Relaxed structures: Ba2Pt5Cu5

One point defect at a time was put into Ba2Pt5Cu5: Cu vacancy (next to 4 Cu and 4 Pt); Pt vacancy (next to 4 Cu and 4 Pt). The perfect cell has 24 atoms. Its lattice was held, and the atoms relaxed.

Ba2Pt5Cu5 (Pmmm), relaxed in r2SCAN (VASP):
{"group": "Pmmm", "cell": {"a": 4.09, "b": 5.57, "c": 9.35}, "sites": [["Ba", "1a", 0, 0, 0], ["Ba", "1g", 0, 0.5, 0.5], ["Cu", "1f", 0.5, 0.5, 0], ["Cu", "2q", 0, 0, 0.3317], ["Cu", "2r", 0, 0.5, 0.1599], ["Pt", "1d", 0.5, 0, 0.5], ["Pt", "4v", 0.5, 0.2525, 0.244]]}

Ba2Pt5Cu5 (Pmmm), relaxed in PBEsol (VASP):
{"group": "Pmmm", "cell": {"a": 4.076, "b": 5.502, "c": 9.248}, "sites": [["Ba", "1a", 0, 0, 0], ["Ba", "1g", 0, 0.5, 0.5], ["Cu", "1f", 0.5, 0.5, 0], ["Cu", "2q", 0, 0, 0.3314], ["Cu", "2r", 0, 0.5, 0.1598], ["Pt", "1d", 0.5, 0, 0.5], ["Pt", "4v", 0.5, 0.2524, 0.2444]]}

A neutral Cu vacancy (next to 4 Cu and 4 Pt) in Ba2Pt5Cu5 (Pmmm), 24-atom cell, relaxed in r2SCAN (VASP):
{"group": "Fmmm", "cell": {"a": 8.18, "b": 11.141, "c": 18.701}, "sites": [["Ba", "8d", 0.25, 0, 0.25], ["Ba", "8e", 0.25, 0.25, 0], ["Cu", "4a", 0, 0, 0], ["Cu", "16j", 0.25, 0.25, 0.1655], ["Cu", "16n", 0.2464, 0, 0.4187], ["Pt", "8c", 0, 0.25, 0.25], ["Pt", "16m", 0, 0.1219, 0.3747], ["Pt", "16m", 0, 0.1242, 0.1209]]}

A neutral Cu vacancy (next to 4 Cu and 4 Pt) in Ba2Pt5Cu5 (Pmmm), 24-atom cell, relaxed in PBEsol (VASP):
{"group": "Fmmm", "cell": {"a": 8.152, "b": 11.003, "c": 18.495}, "sites": [["Ba", "8d", 0.25, 0, 0.25], ["Ba", "8e", 0.25, 0.25, 0], ["Cu", "4a", 0, 0, 0], ["Cu", "16j", 0.25, 0.25, 0.1652], ["Cu", "16n", 0.2464, 0, 0.4191], ["Pt", "8c", 0, 0.25, 0.25], ["Pt", "16m", 0, 0.122, 0.3749], ["Pt", "16m", 0, 0.1242, 0.1211]]}

A neutral Pt vacancy (next to 4 Cu and 4 Pt) in Ba2Pt5Cu5 (Pmmm), 24-atom cell, relaxed in r2SCAN (VASP):
{"group": "Fmmm", "cell": {"a": 8.18, "b": 11.141, "c": 18.701}, "sites": [["Ba", "8d", 0.25, 0, 0.25], ["Ba", "8e", 0.25, 0.25, 0], ["Cu", "8c", 0, 0.25, 0.25], ["Cu", "16j", 0.25, 0.25, 0.1689], ["Cu", "16n", 0.2459, 0, 0.4149], ["Pt", "4a", 0, 0, 0], ["Pt", "16m", 0, 0.1228, 0.3697], ["Pt", "16m", 0, 0.1273, 0.1266]]}

A neutral Pt vacancy (next to 4 Cu and 4 Pt) in Ba2Pt5Cu5 (Pmmm), 24-atom cell, relaxed in PBEsol (VASP):
{"group": "Fmmm", "cell": {"a": 8.152, "b": 11.003, "c": 18.495}, "sites": [["Ba", "8d", 0.25, 0, 0.25], ["Ba", "8e", 0.25, 0.25, 0], ["Cu", "8c", 0, 0.25, 0.25], ["Cu", "16j", 0.25, 0.25, 0.1688], ["Cu", "16n", 0.2455, 0, 0.4153], ["Pt", "4a", 0, 0, 0], ["Pt", "16m", 0, 0.1228, 0.3698], ["Pt", "16m", 0, 0.1271, 0.1264]]}
